Relaxed structures from a DFT study of interstitial K in In2O3 (Ia-3)

They can include metastable forms and reference structures, such as a clean host or a free molecule. Learned potentials proposed many of the starting structures, and made any amorphous part.

A periodic cell (In32KO48, charge +1), relaxed in r2SCAN:
81
Lattice="0 0 -10.1568 0 10.1568 0 10.1568 0 0" pbc="T T T"
In 2.553 7.957 -10.141
O 3.769 1.413 -9.35
O 6.495 3.757 -9.202
O 1.423 6.431 -9.203
O 8.704 8.806 -9.187
O 9.146 1.444 -8.805
O 3.687 4.112 -8.82
O 6.04 6.522 -8.831
O 4.139 8.727 -8.767
O 6.432 0.959 -8.742
K 1.445 1.447 -8.718
O 0.813 3.769 -8.749
O 8.79 6.072 -8.719
O 1.359 9.146 -8.718
In 5.068 2.511 -8.008
In 0.001 7.611 -7.949
In 7.957 0.023 -7.611
In 2.156 5.068 -7.649
In 7.223 5.102 -7.639
In 2.983 9.895 -7.414
In 9.897 2.748 -7.177
In 5.119 7.572 -7.25
O 4.113 1.339 -6.476
O 6.005 3.624 -6.45
O 3.713 6.005 -6.536
O 6.435 9.184 -6.502
O 1.414 0.812 -6.394
O 8.696 4.249 -6.402
O 0.96 6.494 -6.404
O 9.179 8.751 -6.427
O 1.343 3.686 -6.051
O 8.728 1.395 -6.024
O 6.489 6.405 -6.037
O 3.76 8.695 -5.912
In 2.515 2.154 -5.097
In 5.048 5.047 -5.114
In 2.525 7.223 -5.059
In 7.627 7.955 -5.088
In 0.003 10.146 -5.056
In 5.125 10.151 -5.059
In 7.572 2.912 -5.045
In 10.153 5.103 -5.037
O 3.626 3.712 -4.157
O 6.522 1.331 -4.124
O 8.723 6.43 -4.096
O 1.443 8.789 -4.09
O 4.125 6.488 -3.756
O 3.758 0.96 -3.669
O 0.96 1.423 -3.731
O 9.185 3.661 -3.729
O 6.407 4.123 -3.673
O 6.068 8.721 -3.733
O 8.822 9.189 -3.65
O 1.332 6.039 -3.639
In 5.102 2.523 -2.939
In 10.153 7.61 -2.897
In 2.214 0.001 -2.552
In 2.914 5.117 -2.59
In 7.266 10.153 -2.554
In 7.956 5.076 -2.538
In 0.024 2.553 -2.205
In 5.077 7.625 -2.208
O 8.806 0.976 -1.46
O 4.251 3.76 -1.466
O 6.073 1.442 -1.374
O 1.396 4.139 -1.435
O 6.431 6.067 -1.44
O 0.976 8.704 -1.357
O 3.736 9.178 -1.413
O 9.191 6.513 -1.34
O 1.445 1.358 -1.016
O 8.751 3.736 -0.984
O 3.662 6.434 -0.977
O 6.513 8.822 -0.973
In 2.748 2.987 -0.264
In 9.981 9.982 -0.182
In 5.106 0.003 -0.018
In 7.611 2.214 -0.008
In 5.105 5.126 -0.009
In 10.146 5.105 -0.002
In 7.611 7.265 -0.01

A periodic cell (In64KO96, charge +1), relaxed in r2SCAN:
161
Lattice="-10.1568 -10.1568 0 -10.1568 0 -10.1568 0 -10.1568 -10.1568" pbc="T T T"
O -11.607 -11.512 -19.327
O -16.632 -16.206 -18.96
O -14.256 -13.797 -18.958
K -18.854 -18.854 -18.852
In -13.044 -15.242 -17.767
In -12.368 -10.142 -17.76
In -15.246 -12.698 -17.429
O -16.593 -14.291 -16.682
O -13.896 -11.129 -16.66
O -16.207 -18.962 -16.63
O -14.291 -16.683 -16.591
O -11.141 -11.562 -16.58
O -8.748 -9.344 -16.542
O -18.961 -16.632 -16.205
O -13.827 -13.903 -16.204
O -11.591 -8.763 -16.186
In -15.252 -15.252 -15.251
In -12.698 -17.43 -15.244
In -10.17 -15.242 -15.238
In -17.769 -13.044 -15.241
In -12.706 -12.363 -15.237
In -15.24 -10.17 -15.241
In -10.17 -10.165 -15.203
In -7.638 -7.996 -15.232
In -10.143 -5.051 -15.177
O -13.797 -18.959 -14.254
O -16.683 -16.593 -14.289
O -11.584 -13.895 -14.269
O -8.729 -11.521 -14.251
O -13.8 -8.832 -14.284
O -11.128 -16.662 -13.895
O -16.205 -13.827 -13.902
O -14.271 -11.584 -13.894
O -9.199 -8.738 -13.867
O -11.122 -6.497 -13.873
O -13.903 -16.205 -13.825
O -18.96 -14.255 -13.796
O -8.833 -14.285 -13.798
O -11.507 -11.134 -13.811
O -6.408 -9.194 -13.82
In -15.242 -17.769 -13.043
In -10.161 -12.694 -13.031
In -17.43 -15.246 -12.697
In -12.363 -15.239 -12.705
In -13.034 -10.161 -12.693
In -7.958 -10.161 -12.694
In -2.897 -10.154 -12.698
In -12.347 -5.071 -12.675
In -10.142 -17.762 -12.366
In -15.239 -12.706 -12.362
In -5.071 -12.677 -12.345
In -10.154 -7.619 -12.335
O -11.512 -19.328 -11.605
O -8.763 -16.188 -11.59
O -13.895 -14.271 -11.583
O -16.582 -11.141 -11.56
O -6.41 -11.114 -11.58
O -11.495 -9.189 -11.579
O -8.816 -6.044 -11.577
O -11.134 -13.813 -11.505
O -19.329 -11.606 -11.51
O -9.189 -11.58 -11.493
O -14.253 -8.729 -11.52
O -4.108 -8.721 -11.497
O -6.051 -6.505 -11.506
O -11.11 -3.636 -11.481
O -11.562 -16.582 -11.139
O -16.662 -13.896 -11.128
O -6.497 -13.874 -11.121
O -13.813 -11.507 -11.133
O -3.636 -11.483 -11.109
O -8.725 -8.819 -11.119
O -11.582 -6.411 -11.112
In -10.165 -15.205 -10.168
In -12.695 -13.033 -10.16
In -7.618 -12.337 -10.153
In -15.205 -10.17 -10.164
In -10.154 -10.154 -10.152
In -12.695 -7.959 -10.159
In -2.55 -7.942 -10.159
In -7.621 -7.277 -10.155
In -5.085 -5.083 -10.169
In -12.7 -2.897 -10.152
In -5.051 -15.179 -10.141
In -17.762 -12.368 -10.14
In -5.077 -10.149 -10.15
In -10.151 -5.077 -10.147
O -16.544 -8.748 -9.342
O -8.739 -13.868 -9.197
O -11.58 -11.495 -9.188
O -6.504 -8.813 -9.185
O -13.822 -6.408 -9.192
O -3.654 -6.409 -9.187
O -8.729 -3.742 -9.176
O -14.286 -13.8 -8.831
O -16.188 -11.592 -8.761
O -6.043 -11.579 -8.814
O -11.121 -8.725 -8.817
O -1 -8.726 -8.802
O -9.187 -6.504 -8.812
O -9.344 -16.544 -8.747
O -11.522 -14.252 -8.727
O -8.819 -11.121 -8.723
O -13.869 -9.199 -8.737
O -3.742 -9.178 -8.728
O -6.418 -6.047 -8.74
O -11.499 -4.107 -8.72
O -8.803 -1 -8.724
In -10.161 -12.695 -7.957
In -15.233 -7.638 -7.993
In -5.089 -7.617 -7.957
In -10.161 -2.55 -7.941
In -7.996 -15.233 -7.636
In -12.337 -10.154 -7.617
In -7.277 -10.156 -7.62
In -7.959 -5.089 -7.616
In -2.931 -5.044 -7.631
In -7.187 -0.267 -7.396
In -10.156 -7.621 -7.276
In -0.266 -7.397 -7.185
In -5.029 -2.578 -7.242
O -13.874 -11.123 -6.496
O -8.813 -9.187 -6.502
O -11.508 -6.051 -6.504
O -6.424 -4.124 -6.503
O -9.194 -13.822 -6.407
O -11.113 -11.581 -6.409
O -6.048 -8.741 -6.416
O -4.124 -6.504 -6.422
O -1.452 -5.896 -6.384
O -9.188 -3.654 -6.407
O -6.505 -11.508 -6.05
O -11.579 -8.816 -6.042
O -8.741 -6.418 -6.046
O -3.65 -3.736 -6.026
O -6.385 -1.452 -5.894
In -12.676 -12.346 -5.07
In -10.149 -10.151 -5.076
In -7.617 -7.959 -5.088
In -5.083 -5.083 -5.082
In -15.179 -10.143 -5.05
In -2.578 -7.243 -5.028
In -7.633 -2.931 -5.042
O -8.721 -11.498 -4.106
O -6.504 -6.424 -4.122
O -1.425 -3.725 -4.082
O -6.409 -9.188 -3.652
O -9.178 -8.729 -3.741
O -6.027 -3.65 -3.734
O -4.084 -1.424 -3.724
O -11.483 -11.11 -3.635
O -3.736 -6.027 -3.648
In -10.154 -12.7 -2.895
In -5.044 -7.632 -2.929
In -7.243 -5.029 -2.576
In -7.942 -10.16 -2.549
O -5.895 -6.385 -1.45
O -3.725 -4.084 -1.423
O -8.726 -8.803 -0.998
In -7.397 -7.186 -0.264
In -0.159 -0.158 -0.157

A periodic cell (In32KO48, charge +1), relaxed in r2SCAN:
81
Lattice="0 0 -10.1568 0 10.1568 0 10.1568 0 0" pbc="T T T"
In 5.096 10.137 -10.138
O 3.664 1.323 -9.197
O 6.457 3.674 -9.241
O 1.465 6.418 -9.208
O 8.81 8.82 -9.249
O 9.209 1.465 -8.816
O 0.983 3.647 -8.825
O 8.822 5.981 -8.811
O 5.985 6.424 -8.821
O 4.12 8.718 -8.795
O 1.403 9.241 -8.776
O 6.439 0.957 -8.718
O 3.732 4.095 -8.732
In 5.047 2.512 -7.971
In 0.182 7.684 -8.004
In 7.23 4.895 -7.685
In 2.893 0.025 -7.607
In 8.006 0.178 -7.552
In 2.184 5.051 -7.626
K 7.621 7.612 -7.613
In 0.03 2.565 -7.264
In 4.899 7.551 -7.228
O 1.345 0.983 -6.502
O 8.796 4.119 -6.515
O 3.675 5.993 -6.458
O 4.096 1.429 -6.41
O 6.026 3.611 -6.419
O 0.958 6.515 -6.438
O 9.252 8.81 -6.412
O 6.414 9.248 -6.423
O 8.776 1.402 -5.994
O 1.413 3.753 -6.037
O 6.423 6.411 -5.982
O 3.612 8.816 -6.026
In 5.047 0.024 -5.054
In 2.528 2.206 -5.069
In 7.608 2.892 -5.052
In 5.054 5.047 -5.053
In 10.138 5.096 -5.097
In 0.024 0.022 -5.047
In 2.512 7.265 -5.047
In 7.549 8.005 -4.896
O 6.502 1.344 -4.095
O 3.644 3.727 -4.099
O 8.717 6.439 -4.119
O 1.43 8.825 -4.095
O 9.197 3.665 -3.754
O 0.978 1.433 -3.727
O 1.324 6.036 -3.665
O 4.095 6.501 -3.733
O 5.992 8.776 -3.674
O 3.727 0.978 -3.644
O 6.409 4.095 -3.648
O 8.815 9.208 -3.611
In 5.069 2.528 -2.869
In 0.026 7.626 -2.893
In 7.969 5.046 -2.565
In 2.208 0.008 -2.528
In 7.263 0.03 -2.512
In 2.87 5.069 -2.549
In 0.008 2.548 -2.207
In 5.051 7.607 -2.185
O 6.418 6.025 -1.466
O 8.825 0.981 -1.43
O 1.35 4.098 -1.433
O 9.24 6.458 -1.403
O 3.754 9.196 -1.413
O 6.037 1.412 -1.323
O 4.099 3.644 -1.35
O 0.981 8.732 -1.345
O 1.434 1.349 -0.978
O 8.732 3.732 -0.983
O 3.647 6.409 -0.982
O 6.517 8.794 -0.957
In 7.683 7.227 -0.178
In 0.023 0.029 -0.024
In 7.627 2.184 -0.026
In 2.549 2.869 -0.008
In 0.03 5.052 -0.023
In 5.053 5.054 -0.03
In 2.565 7.97 -0.031

A periodic cell (In32KO48, charge +1), relaxed in HSE06:
81
Lattice="0 0 -10.1568 0 10.1568 0 10.1568 0 0" pbc="T T T"
In 2.548 7.979 -10.155
O 3.853 1.452 -9.452
O 6.479 3.752 -9.209
O 1.403 6.478 -9.202
O 8.732 8.815 -9.191
O 3.63 4.086 -8.86
O 6.479 0.961 -8.761
O 9.208 1.443 -8.805
O 6.021 6.519 -8.831
O 4.117 8.731 -8.752
O 0.709 3.853 -8.708
O 8.763 6.082 -8.734
O 1.358 9.207 -8.72
K 1.623 1.625 -8.54
In 5.074 2.499 -8.028
In 10.137 7.613 -7.954
In 2.135 5.073 -7.663
In 7.979 0.008 -7.615
In 7.198 5.113 -7.647
In 2.93 9.796 -7.353
In 9.796 2.811 -7.233
In 5.118 7.567 -7.246
O 4.088 1.302 -6.533
O 5.989 3.622 -6.469
O 3.694 5.989 -6.541
O 6.442 9.181 -6.505
O 8.648 4.282 -6.373
O 0.953 6.479 -6.411
O 9.176 8.749 -6.422
O 1.454 0.71 -6.311
O 1.303 3.63 -6.075
O 8.731 1.41 -6.045
O 6.472 6.407 -6.037
O 3.789 8.648 -5.881
In 2.5 2.135 -5.089
In 5.039 5.038 -5.124
In 7.62 7.948 -5.082
In 5.132 10.152 -5.076
In 7.568 2.916 -5.045
In 10.153 5.086 -5.031
In 2.516 7.197 -5.049
In 10.139 10.145 -5.037
O 3.622 3.693 -4.173
O 6.52 1.331 -4.142
O 8.733 6.436 -4.09
O 1.429 8.763 -4.08
O 4.126 6.471 -3.756
O 3.752 0.953 -3.684
O 0.962 1.402 -3.684
O 9.181 3.657 -3.721
O 6.408 4.125 -3.691
O 6.073 8.732 -3.727
O 8.811 9.189 -3.653
O 1.332 6.02 -3.643
In 5.114 2.515 -2.965
In 10.153 7.618 -2.886
In 2.917 5.117 -2.595
In 2.21 10.136 -2.55
In 7.949 5.08 -2.543
In 7.277 10.152 -2.544
In 0.009 2.547 -2.184
In 5.081 7.618 -2.214
O 4.284 3.789 -1.515
O 8.816 0.972 -1.43
O 6.083 1.428 -1.4
O 1.412 4.116 -1.431
O 6.437 6.072 -1.43
O 9.19 6.509 -1.352
O 3.742 9.175 -1.414
O 0.972 8.732 -1.347
O 1.444 1.357 -0.956
O 8.749 3.741 -0.987
O 3.658 6.441 -0.982
O 6.51 8.81 -0.974
In 2.813 2.928 -0.369
In 10.076 10.075 -0.087
In 7.613 2.209 -0.026
In 5.087 5.131 -0.009
In 10.146 5.126 -0.023
In 7.619 7.277 -0.01
In 5.127 10.138 -0.017

A periodic cell (In32KO48, net moment 1 μB), relaxed in HSE06:
81
Lattice="0 0 -10.1568 0 10.1568 0 10.1568 0 0" pbc="T T T"
In 2.548 7.975 -10.155
O 3.837 1.442 -9.433
O 6.481 3.755 -9.207
O 1.41 6.468 -9.197
O 8.723 8.813 -9.183
O 3.642 4.083 -8.851
O 6.469 0.966 -8.753
O 9.2 1.439 -8.814
O 6.027 6.525 -8.833
O 4.113 8.729 -8.756
O 0.728 3.837 -8.719
O 8.771 6.076 -8.734
O 1.348 9.2 -8.723
K 1.584 1.584 -8.581
In 5.071 2.503 -8.016
In 10.137 7.609 -7.95
In 2.146 5.07 -7.66
In 7.976 0.007 -7.615
In 7.202 5.111 -7.646
In 2.928 9.803 -7.353
In 9.803 2.809 -7.235
In 5.118 7.571 -7.248
O 4.086 1.311 -6.519
O 5.995 3.621 -6.461
O 3.702 5.994 -6.542
O 6.44 9.181 -6.506
O 8.655 4.281 -6.371
O 0.956 6.48 -6.408
O 9.179 8.747 -6.416
O 1.443 0.73 -6.327
O 1.312 3.643 -6.077
O 8.729 1.406 -6.049
O 6.477 6.407 -6.039
O 3.791 8.654 -5.882
In 5.133 -0.001 -5.077
In 2.503 2.146 -5.092
In 5.042 5.042 -5.121
In 2.517 7.201 -5.051
In 7.621 7.947 -5.08
In 7.571 2.914 -5.045
In 0 5.085 -5.03
In 10.135 10.154 -5.036
O 3.621 3.701 -4.168
O 6.526 1.329 -4.135
O 8.73 6.433 -4.09
O 1.429 8.771 -4.087
O 4.124 6.476 -3.756
O 3.755 0.955 -3.682
O 0.966 1.409 -3.695
O 9.181 3.656 -3.722
O 6.407 4.123 -3.686
O 6.073 8.73 -3.729
O 1.33 6.027 -3.638
O 8.814 9.19 -3.647
In 5.113 2.516 -2.962
In 10.152 7.62 -2.888
In 2.915 5.117 -2.592
In 2.213 10.136 -2.554
In 7.948 5.082 -2.542
In 7.275 10.151 -2.543
In 0.008 2.547 -2.187
In 5.082 7.62 -2.215
O 4.283 3.791 -1.509
O 8.814 0.979 -1.439
O 6.076 1.428 -1.392
O 1.407 4.112 -1.433
O 6.433 6.072 -1.432
O 3.747 9.178 -1.415
O 9.19 6.515 -1.349
O 0.98 8.723 -1.349
O 1.441 1.347 -0.964
O 8.748 3.746 -0.984
O 3.657 6.439 -0.981
O 6.516 8.813 -0.973
In 2.812 2.925 -0.362
In 10.058 10.057 -0.104
In 7.61 2.212 -0.025
In 5.085 5.132 -0.006
In 10.155 5.127 -0.029
In 7.62 7.274 -0.011
In 5.128 10.133 -0.008

A periodic cell (In32KO48, charge +1), relaxed in DD-RSH-CAM:
81
Lattice="0 0 -10.1568 0 10.1568 0 10.1568 0 0" pbc="T T T"
In 2.546 7.978 -10.154
O 3.861 1.465 -9.452
O 6.475 3.746 -9.208
O 1.396 6.48 -9.203
O 8.738 8.811 -9.193
O 3.626 4.094 -8.868
O 6.482 0.96 -8.768
O 9.201 1.439 -8.799
O 6.023 6.509 -8.824
O 0.71 3.861 -8.695
O 8.758 6.085 -8.74
O 4.114 8.737 -8.746
O 1.363 9.2 -8.724
K 1.611 1.613 -8.552
In 5.079 2.498 -8.028
In 10.137 7.613 -7.957
In 2.135 5.078 -7.664
In 7.979 0.008 -7.617
In 7.197 5.112 -7.643
In 2.935 9.803 -7.354
In 9.803 2.809 -7.228
In 5.118 7.567 -7.246
O 4.095 1.294 -6.537
O 5.991 3.631 -6.473
O 3.69 5.991 -6.531
O 6.448 9.178 -6.495
O 8.647 4.272 -6.371
O 0.955 6.474 -6.416
O 9.175 8.758 -6.43
O 1.467 0.71 -6.303
O 1.295 3.625 -6.068
O 8.738 1.416 -6.048
O 6.467 6.413 -6.04
O 3.791 8.646 -5.891
In 2.499 2.134 -5.084
In 5.039 5.039 -5.123
In 2.52 7.197 -5.05
In 7.621 7.952 -5.081
In 5.129 10.15 -5.074
In 7.568 2.916 -5.044
In 10.151 5.088 -5.034
In 10.145 10.141 -5.041
O 3.632 3.689 -4.171
O 6.51 1.338 -4.14
O 8.74 6.441 -4.09
O 1.423 8.757 -4.077
O 3.747 0.955 -3.689
O 0.96 1.395 -3.682
O 9.178 3.667 -3.715
O 6.414 4.122 -3.696
O 1.339 6.022 -3.653
O 4.123 6.466 -3.749
O 6.073 8.739 -3.721
O 8.808 9.188 -3.662
In 5.113 2.519 -2.965
In 10.153 7.617 -2.887
In 2.917 5.118 -2.595
In 7.953 5.081 -2.542
In 2.206 10.136 -2.55
In 7.276 10.152 -2.546
In 0.009 2.545 -2.184
In 5.082 7.62 -2.21
O 4.273 3.79 -1.516
O 8.812 0.969 -1.425
O 6.086 1.422 -1.405
O 1.417 4.113 -1.425
O 6.442 6.072 -1.423
O 9.19 6.5 -1.355
O 0.97 8.738 -1.351
O 3.733 9.174 -1.405
O 1.44 1.363 -0.962
O 8.758 3.732 -0.988
O 3.668 6.447 -0.984
O 6.501 8.807 -0.974
In 2.811 2.934 -0.361
In 10.072 10.071 -0.091
In 7.614 2.206 -0.026
In 5.089 5.129 -0.012
In 10.142 5.122 -0.018
In 7.617 7.275 -0.01
In 5.123 10.144 -0.021

A periodic cell (In32KO48, net moment 1 μB), relaxed in DD-RSH-CAM:
81
Lattice="0 0 -10.1568 0 10.1568 0 10.1568 0 0" pbc="T T T"
O 3.854 1.46 -9.446
O 6.476 3.75 -9.207
O 1.399 6.476 -9.198
O 8.733 8.813 -9.185
O 3.634 4.089 -8.862
O 6.477 0.965 -8.764
O 9.204 1.437 -8.809
O 6.026 6.514 -8.828
O 4.109 8.735 -8.751
O 0.716 3.853 -8.702
O 8.762 6.083 -8.74
O 1.354 9.202 -8.724
K 1.596 1.595 -8.568
In 5.077 2.501 -8.02
In 10.134 7.611 -7.953
In 2.143 5.076 -7.662
In 7.977 0.005 -7.617
In 7.199 5.113 -7.644
In 2.928 9.798 -7.349
In 9.799 2.813 -7.235
In 5.117 7.57 -7.249
O 4.089 1.3 -6.529
O 5.995 3.63 -6.467
O 3.696 5.994 -6.533
O 6.444 9.178 -6.498
O 8.649 4.272 -6.37
O 0.956 6.475 -6.413
O 9.176 8.754 -6.422
O 1.461 0.717 -6.31
O 8.735 1.411 -6.054
O 1.301 3.634 -6.073
O 6.47 6.411 -6.043
O 3.792 8.648 -5.89
In 2.501 2.142 -5.086
In 5.042 5.041 -5.121
In 7.62 7.949 -5.08
In 5.13 10.151 -5.076
In 7.571 2.914 -5.045
In 10.152 5.086 -5.033
In 2.519 7.197 -5.049
In 10.139 10.149 -5.037
O 3.63 3.695 -4.168
O 6.515 1.334 -4.136
O 8.736 6.439 -4.087
O 1.423 8.762 -4.08
O 4.12 6.469 -3.751
O 3.751 0.956 -3.687
O 0.966 1.399 -3.686
O 9.178 3.664 -3.719
O 6.412 4.119 -3.694
O 6.076 8.736 -3.724
O 8.811 9.188 -3.655
O 1.335 6.026 -3.648
In 5.114 2.518 -2.965
In 10.153 7.618 -2.886
In 2.914 5.117 -2.593
In 2.21 10.134 -2.552
In 7.95 5.082 -2.543
In 7.277 10.152 -2.544
In 0.006 2.545 -2.186
In 5.083 7.619 -2.213
O 4.273 3.792 -1.514
O 8.814 0.977 -1.429
O 6.083 1.422 -1.401
O 1.412 4.108 -1.427
O 6.439 6.075 -1.427
O 9.188 6.506 -1.352
O 3.741 9.175 -1.409
O 0.978 8.733 -1.349
O 1.439 1.353 -0.96
O 8.754 3.74 -0.987
O 3.665 6.444 -0.985
O 6.508 8.81 -0.974
In 2.814 2.927 -0.365
In 10.068 10.067 -0.095
In 7.611 2.209 -0.028
In 5.087 5.129 -0.012
In 10.149 5.125 -0.024
In 7.619 7.276 -0.01
In 2.546 7.976 0
In 5.126 10.138 -0.013
